Crystal record: Sc5ZrSb6 (C2/m)

The starting structure is a calculated one from the Alexandria database (agm003677603).

How was it computed?
Structure relaxed by r2SCAN in our DFT code. Also run on that structure: the hybrid HSE06 (our DFT code). Relaxed separately: PBEsol (our DFT code).

Computing times, on virtual CPUs of a shared AMD EPYC server
Method | k-points | One run
r2SCAN (our DFT code) | 5×5×5 | 1.9 min on 1 CPU
r2SCAN (VASP) | 5×5×5 | not given
PBEsol (our DFT code) | 5×5×5 | 64 s on 1 CPU
r2SCAN (our DFT code, second run) | 5×5×5 | 60 s on 1 CPU
HSE06 (our DFT code) | 5×5×5 | 2 min on 8 CPUs
One run is the wall time to compute the 12-atom cell from scratch, at fixed geometry with those k-points, plus any analysis of its bands, orbitals and charges, which differs between methods.

HSE06 tends to make a metal's bands too wide and its moments too large, so a GGA is often nearer to measurement. The density of states is a broadened average over interpolated bands, and can be 20% or more from the value at the Fermi level itself.

Where are the atoms?
The crystal is monoclinic (C2/m). Its primitive cell in POSCAR format:
Sc5ZrSb6
1.0
3.5926 -6.2284 0.0005
3.5926 6.2284 0.0005
-2.3936 0 6.7788
Sc Zr Sb
5 1 6
Direct
0 0 0
0.6664 0.3336 0
0.3336 0.6664 0
0.8332 0.1668 0.5
0.1668 0.8332 0.5
0.5 0.5 0.5
0.2498 0.2498 0.75
0.7502 0.7502 0.25
0.0831 0.4165 0.2497
0.9169 0.5835 0.7503
0.5835 0.9169 0.7503
0.4165 0.0831 0.2497

What does the calculation predict?
Formation energy (eV/atom): r2SCAN gives −1.078, PBEsol gives −0.939
Volume per atom (Å³): r2SCAN gives 25.28, PBEsol gives 24.31
Bulk modulus (GPa): PBEsol gives 77
Density of states within 0.4 eV of E_F (states/eV per atom): r2SCAN gives 0.28, HSE06 gives 0.23, PBEsol gives 0.30
Shear modulus (GPa): PBEsol gives 40
Debye temperature from elasticity (K): PBEsol gives 297

It has no band gap in r2SCAN, and the states at the Fermi level are mainly Sc d and Zr d. It has none in HSE06 either.

What is known of its stability?
At 0 K, PBEsol finds no imaginary vibration at the zone centre.